Relaxed structures: Ta5VMo4

Films of Ta5VMo4 with (110) faces were cut to different thicknesses. Each has the bulk's composition, and bare surfaces. The in-plane lattice was held at the bulk's, and all atoms relaxed.

The (110) surface of Ta5VMo4 (P4/mmm), 4.5 Å film, relaxed in r2SCAN:
20
Lattice="15.982 0 0 0 4.539 0 0 0 15.2553" pbc="T T F"
Mo 1.59 0 6.545
Mo 14.392 0 6.545
Mo 4.787 0 6.569
Mo 11.195 0 6.569
Ta 0 2.27 6.576
Ta 3.157 2.27 6.582
Ta 6.303 2.27 6.558
Ta 9.679 2.27 6.558
Ta 12.825 2.27 6.582
V 7.991 0 6.837
V 7.991 2.27 8.418
Ta 0 0 8.68
Ta 3.157 0 8.674
Ta 6.303 0 8.697
Ta 9.679 0 8.697
Ta 12.825 0 8.674
Mo 1.59 2.27 8.71
Mo 4.787 2.27 8.686
Mo 11.195 2.27 8.686
Mo 14.392 2.27 8.71

The (110) surface of Ta5VMo4 (P4/mmm), 4.5 Å film, relaxed in PBEsol:
20
Lattice="15.8631 0 0 0 4.5106 0 0 0 15.2553" pbc="T T F"
Mo 1.582 0 6.564
Mo 4.761 0 6.585
Mo 11.102 0 6.585
Mo 14.281 0 6.564
Ta 0 2.255 6.574
Ta 3.144 2.255 6.581
Ta 6.287 2.255 6.559
Ta 9.576 2.255 6.559
Ta 12.719 2.255 6.581
V 7.932 0 6.802
V 7.932 2.255 8.453
Ta 0 0 8.681
Ta 3.144 0 8.674
Ta 6.287 0 8.696
Ta 9.576 0 8.696
Ta 12.719 0 8.674
Mo 1.582 2.255 8.692
Mo 4.761 2.255 8.67
Mo 11.102 2.255 8.67
Mo 14.281 2.255 8.692

The (110) surface of Ta5VMo4 (P4/mmm), 6.8 Å film, relaxed in r2SCAN:
30
Lattice="15.982 0 0 0 4.539 0 0 0 17.5106" pbc="T T F"
Mo 1.611 0 6.492
Mo 4.837 0 6.514
Mo 11.145 0 6.514
Mo 14.371 0 6.492
Ta 0 2.27 6.538
Ta 3.197 2.27 6.541
Ta 6.391 2.27 6.548
Ta 9.591 2.27 6.548
Ta 12.785 2.27 6.541
V 7.991 0 6.631
Ta 0 0 8.755
Ta 3.201 0 8.755
Ta 6.403 0 8.755
Ta 9.579 0 8.755
Ta 12.781 0 8.755
Mo 1.607 2.27 8.755
Mo 4.823 2.27 8.755
V 7.991 2.27 8.755
Mo 11.159 2.27 8.755
Mo 14.375 2.27 8.755
V 7.991 0 10.88
Mo 1.611 0 11.018
Mo 4.837 0 10.997
Mo 11.145 0 10.997
Mo 14.371 0 11.018
Ta 0 2.27 10.973
Ta 3.197 2.27 10.969
Ta 6.391 2.27 10.963
Ta 9.591 2.27 10.963
Ta 12.785 2.27 10.969

The (110) surface of Ta5VMo4 (P4/mmm), 6.8 Å film, relaxed in PBEsol:
30
Lattice="15.8631 0 0 0 4.5106 0 0 0 17.5106" pbc="T T F"
Mo 1.6 0 6.517
Mo 4.799 0 6.539
Mo 11.064 0 6.539
Mo 14.263 0 6.517
Ta 0 2.255 6.545
Ta 3.177 2.255 6.547
Ta 12.686 2.255 6.547
V 7.932 0 6.643
Ta 6.351 2.255 6.555
Ta 9.512 2.255 6.555
Ta 0 0 8.755
Ta 3.178 0 8.755
Ta 6.359 0 8.755
Ta 9.504 0 8.755
Ta 12.685 0 8.755
Mo 1.596 2.255 8.755
Mo 4.791 2.255 8.755
V 7.932 2.255 8.755
Mo 11.072 2.255 8.755
Mo 14.267 2.255 8.755
V 7.932 0 10.868
Mo 1.6 0 10.994
Mo 4.799 0 10.971
Mo 11.064 0 10.971
Mo 14.263 0 10.994
Ta 0 2.255 10.966
Ta 3.177 2.255 10.964
Ta 6.351 2.255 10.955
Ta 9.512 2.255 10.955
Ta 12.686 2.255 10.964
